Relaxed structures: GeC

Sheets with different numbers of (0001) layers were taken from layered GeC, stacked as in the bulk. Each sheet stands free in vacuum, and its atoms and in-plane lattice relaxed.

A sheet of GeC (P63/mmc), 1 layer, relaxed in rev-vdW-DF2 (Quantum ESPRESSO):
2
Lattice="3.2239 0 0 -1.6119 2.792 0 0 0 13" pbc="T T F"
Ge 0 0 6.5
C 1.612 0.931 6.5

A sheet of GeC (P63/mmc), 2 layers, relaxed in rev-vdW-DF2 (Quantum ESPRESSO):
4
Lattice="3.2251 0 0 -1.6125 2.793 0 0 0 16.5873" pbc="T T F"
Ge 0 0 6.499
C 1.613 0.931 6.476
Ge 0 0 10.088
C 0 1.862 10.111

A sheet of GeC (P63/mmc), 4 layers, relaxed in rev-vdW-DF2 (Quantum ESPRESSO):
8
Lattice="3.2257 0 0 -1.6128 2.7935 0 0 0 23.7619" pbc="T T F"
Ge 0 0 6.478
C 1.613 0.931 6.456
Ge 0 0 10.075
C 0 1.862 10.077
Ge 0 0 13.686
C 1.613 0.931 13.685
Ge 0 0 17.284
C 0 1.862 17.306
